Relaxed structures: SrZrN2

In SrZrN2, every Sr atom was replaced by Ca, Ba or Pb. Each began in the structure of SrZrN2, and the atoms and the lattice relaxed within its symmetry.

SrZrN2 (R-3m), relaxed in BEEF-vdW (VASP):
{"group": "R-3m", "cell": {"a": 3.394, "c": 17.837}, "sites": [["N", "6c", 0, 0, 0.2335], ["Sr", "3a", 0, 0, 0], ["Zr", "3b", 0, 0, 0.5]]}

SrZrN2 (R-3m), relaxed in LDA (SIESTA):
{"group": "R-3m", "cell": {"a": 3.331, "c": 17.508}, "sites": [["N", "6c", 0, 0, 0.2337], ["Sr", "3a", 0, 0, 0], ["Zr", "3b", 0, 0, 0.5]]}

CaZrN2 (R-3m), relaxed in BEEF-vdW (VASP):
{"group": "R-3m", "cell": {"a": 3.326, "c": 16.895}, "sites": [["Ca", "3a", 0, 0, 0], ["N", "6c", 0, 0, 0.2384], ["Zr", "3b", 0, 0, 0.5]]}

BaZrN2 (R-3m), unstable to distortion according to a learned potential, relaxed in BEEF-vdW (VASP):
{"group": "R-3m", "cell": {"a": 3.437, "c": 18.966}, "sites": [["Ba", "3a", 0, 0, 0], ["N", "6c", 0, 0, 0.2285], ["Zr", "3b", 0, 0, 0.5]]}

BaZrN2 (R-3m), unstable to distortion according to a learned potential, relaxed in LDA (SIESTA):
{"group": "R-3m", "cell": {"a": 3.373, "c": 18.675}, "sites": [["Ba", "3a", 0, 0, 0], ["N", "6c", 0, 0, 0.2284], ["Zr", "3b", 0, 0, 0.5]]}

PbZrN2 (R-3m), unstable to distortion according to a learned potential, relaxed in BEEF-vdW (VASP):
{"group": "R-3m", "cell": {"a": 3.386, "c": 18.37}, "sites": [["N", "6c", 0, 0, 0.229], ["Pb", "3a", 0, 0, 0], ["Zr", "3b", 0, 0, 0.5]]}

PbZrN2 (R-3m), unstable to distortion according to a learned potential, relaxed in LDA (SIESTA):
{"group": "R-3m", "cell": {"a": 3.323, "c": 17.997}, "sites": [["N", "6c", 0, 0, 0.2296], ["Pb", "3a", 0, 0, 0], ["Zr", "3b", 0, 0, 0.5]]}

CaZrN2 (R-3m), held on the lattice of SrZrN2, relaxed in r2SCAN (VASP):
{"group": "R-3m", "cell": {"a": 3.376, "c": 17.768}, "sites": [["Ca", "3a", 0, 0, 0], ["N", "6c", 0, 0, 0.2361], ["Zr", "3b", 0, 0, 0.5]]}

CaZrN2 (R-3m), held on the lattice of SrZrN2, relaxed in PBEsol (VASP):
{"group": "R-3m", "cell": {"a": 3.351, "c": 17.635}, "sites": [["Ca", "3a", 0, 0, 0], ["N", "6c", 0, 0, 0.2363], ["Zr", "3b", 0, 0, 0.5]]}

CaZrN2 (R-3m), held on the lattice of SrZrN2, relaxed in BEEF-vdW (VASP):
{"group": "R-3m", "cell": {"a": 3.394, "c": 17.834}, "sites": [["Ca", "3a", 0, 0, 0], ["N", "6c", 0, 0, 0.2363], ["Zr", "3b", 0, 0, 0.5]]}

CaZrN2 (R-3m), held on the lattice of SrZrN2, relaxed in LDA (SIESTA):
{"group": "R-3m", "cell": {"a": 3.331, "c": 17.505}, "sites": [["Ca", "3a", 0, 0, 0], ["N", "6c", 0, 0, 0.2367], ["Zr", "3b", 0, 0, 0.5]]}
